Relaxed structures: TaNbP2

Films of TaNbP2 with (11-20) faces were cut to different thicknesses. Each has the bulk's composition, and bare surfaces. The in-plane lattice was held at the bulk's, and all atoms relaxed.

The (11-20) surface of TaNbP2 (P-6m2), 5.0 Å film, relaxed in PBE (GPAW):
12
Lattice="6.6759 0 0 0 5.7599 0 0 0 16.3216" pbc="T T F"
P 1.662 4.84 6.303
P 5.014 4.84 6.303
Ta 0 3.049 6.812
Nb 3.338 3.027 6.851
P 1.642 1.742 8.161
P 5.033 1.742 8.161
Nb 3.338 5.528 8.161
Ta 0 5.555 8.161
Ta 0 3.049 9.51
Nb 3.338 3.027 9.47
P 1.662 4.84 10.018
P 5.014 4.84 10.018

The (11-20) surface of TaNbP2 (P-6m2), 6.6 Å film, relaxed in PBE (GPAW):
16
Lattice="6.6759 0 0 0 5.7599 0 0 0 17.9823" pbc="T T F"
P 1.689 4.775 6.443
P 4.987 4.775 6.443
Nb 3.338 2.952 6.684
Ta 0 3.022 6.8
Ta 0 5.721 8.133
Nb 3.338 5.719 8.134
P 1.691 1.878 8.181
P 4.985 1.878 8.181
Ta 0 2.841 9.849
Nb 3.338 2.839 9.849
P 1.691 4.758 9.802
P 4.985 4.758 9.802
Ta 0 0.142 11.182
Nb 3.338 0.072 11.298
P 1.689 1.895 11.54
P 4.987 1.895 11.54

The (11-20) surface of TaNbP2 (P-6m2), 8.3 Å film, relaxed in PBE (GPAW):
20
Lattice="6.6759 0 0 0 5.7599 0 0 0 19.6431" pbc="T T F"
P 1.69 4.779 6.457
P 4.986 4.779 6.457
Nb 3.338 2.957 6.66
Ta 0 3.015 6.768
Ta 0 5.715 8.142
P 1.687 1.878 8.174
P 4.989 1.878 8.174
Nb 3.338 5.724 8.155
Ta 0 2.883 9.822
Nb 3.338 2.868 9.822
P 1.674 4.798 9.822
P 5.002 4.798 9.822
P 1.687 1.878 11.469
P 4.989 1.878 11.469
Ta 0 5.715 11.501
Nb 3.338 5.724 11.488
Ta 0 3.015 12.875
Nb 3.338 2.957 12.983
P 1.69 4.779 13.186
P 4.986 4.779 13.186

The (11-20) surface of TaNbP2 (P-6m2), 10.0 Å film, relaxed in PBE (GPAW):
24
Lattice="6.6759 0 0 0 5.7599 0 0 0 21.3039" pbc="T T F"
P 1.698 4.779 6.455
P 4.978 4.779 6.455
Nb 3.338 2.948 6.653
Ta 0 3.023 6.754
Ta 0 5.712 8.136
Nb 3.338 5.728 8.148
P 1.685 1.879 8.174
P 4.991 1.879 8.174
Ta 0 2.883 9.821
Nb 3.338 2.874 9.83
P 1.673 4.797 9.826
P 5.003 4.797 9.826
Ta 0 0.003 11.482
P 1.673 1.917 11.477
P 5.003 1.917 11.477
Nb 3.338 5.754 11.474
P 1.685 4.759 13.13
P 4.991 4.759 13.13
Ta 0 2.832 13.168
Nb 3.338 2.848 13.156
Ta 0 0.143 14.55
Nb 3.338 0.068 14.651
P 1.698 1.899 14.849
P 4.978 1.899 14.849
